Pb2Si3C4Ge (I-4m2)

This crystal was derived from Sn2Si3C4Ge (I-4m2; itself made from SiC by substitution) by replacing Sn by Pb.

Method
Structure relaxed by r2SCAN in our DFT code. Relaxed separately: the hybrid HSE06 (our DFT code), PBEsol (our DFT code) and the machine-learned potential MACE-MPA-0.

Computing times, on virtual CPUs of a shared AMD EPYC server
Method | k-points | One run
r2SCAN (our DFT code) | 8×8×8 | 81 s on 1 CPU
r2SCAN (VASP) | 8×8×8 | not given
PBEsol (our DFT code) | 8×8×8 | 44 s on 1 CPU
revTPSS (VASP) | 8×8×8 | not given
TM (VASP) | 8×8×8 | not given
HSE06 (our DFT code) | 8×8×8 | 64 s on 8 CPUs
MACE-MPA-0 | n/a | under 1 s on 1 CPU
One run is the wall time to compute the 10-atom cell from scratch, at fixed geometry with those k-points, plus any analysis of its bands, orbitals and charges, which differs between methods.

The formation energy's elemental references include diamond-cubic C. HSE06 tends to make a metal's bands too wide and its moments too large, so a GGA is often nearer to measurement. The density of states is a broadened average over interpolated bands, and can be 20% or more from the value at the Fermi level itself.

Structure
The crystal is tetragonal (I-4m2). Its primitive cell in extended XYZ format, in Å:
10
Lattice="0 -3.4654 0 -3.4654 0 0 1.7327 -1.7327 -12.6301" pbc="T T T"
C 0 -3.465 -10.172
C -1.733 -1.733 -2.458
C 0 -3.465 -5.39
C -1.733 -1.733 -7.24
Si -1.733 -3.465 -1.507
Si -1.733 -3.465 -6.315
Si -1.733 -3.465 -11.123
Ge 0 0 0
Pb 0 -1.733 -3.93
Pb 0 -1.733 -8.7

Properties
Property | r2SCAN | HSE06 | PBEsol | MACE-MPA-0
Formation energy (eV/atom) | 0.663 | 0.746 | 0.710 | 0.588
Volume per atom (Å³) | 15.17 | 14.99 | 15.03 | 15.66
Bulk modulus (GPa) | n/a | n/a | 131 | 131
Density of states at E_F (states/eV per atom) | 0.08 | 0.05 | 0.14 | n/a
Highest phonon at Γ (cm⁻¹) | 671 | 699 | 652 | 639

It has no band gap in r2SCAN, and the states at the Fermi level are mainly Ge p and Si p. It has none in HSE06 either.

Stability
At 0 K, r2SCAN finds no imaginary vibration at the zone centre. In r2SCAN it is unstable against its elements.